Crystal record: YSc2In3Se6 (C2/m)

This crystal was modelled from YSc2In3Te6 (C2/m) by replacing Te by Se.

We optimised the atoms and lattice with plane-wave r2SCAN in our DFT code, keeping the symmetry. We then ran the hybrid HSE06 (VASP) on the result. For comparison we relaxed it with PBEsol (our DFT code).

Computing times, on virtual CPUs of a shared AMD EPYC server
Method | k-points | One run
r2SCAN (our DFT code) | 4×4×3 | 59 s on 1 CPU
r2SCAN (GPAW) | 4×4×3 | not given
PBEsol (our DFT code) | 4×4×3 | 27 s on 1 CPU
r2SCAN+rVV10 (our DFT code) | 4×4×3 | 36 s on 1 CPU
TASK (VASP) | 4×4×3 | not given
Hartree-Fock (VASP) | 2×2×2 | not given
HSE06 (VASP) | 2×2×2 | not given
One run is the wall time to compute the 12-atom cell from scratch, at fixed geometry with those k-points, plus any analysis of its bands, orbitals and charges, which differs between methods.

The crystal is monoclinic (C2/m). Its primitive cell in fractional coordinates:
a, b, c = 6.92, 6.92, 8.007 Å; α, β, γ = 98.27°, 98.27°, 119.94°
Sc 0.6667 0.3333 0
Sc 0.3333 0.6667 0
Y 0 0 0
In 0.5 0.5 0.5
In 0.8368 0.1632 0.5
In 0.1632 0.8368 0.5
Se 0.2802 0.2802 0.801
Se 0.7198 0.7198 0.199
Se 0.0675 0.414 0.2032
Se 0.9325 0.586 0.7968
Se 0.586 0.9325 0.7968
Se 0.414 0.0675 0.2032

Property | Method and value
Band gap (eV) | r2SCAN gives 0.57, HSE06 gives 0.81, PBEsol gives 0.03
Formation energy (eV/atom) | r2SCAN gives −1.413, PBEsol gives −1.215
Volume per atom (Å³) | r2SCAN gives 26.52, PBEsol gives 25.20
Bulk modulus (GPa) | PBEsol gives 46
Harmonic-mean hole mass (m_e) | r2SCAN gives 0.22
Shear modulus (GPa) | PBEsol gives 27

In r2SCAN the gap is indirect; the valence edge is mainly Se p and In s; the conduction edge is mainly Sc d. Hartree-Fock typically makes a semiconductor's gap 5.9 eV too wide. Hartree-Fock in the program VASP disagrees on the band gap, giving 5.26 eV. TASK in the program VASP disagrees on the band gap, giving 1.09 eV.

At 0 K, r2SCAN finds a vibration that is very soft or unstable, though PBEsol finds no imaginary vibration at the zone centre.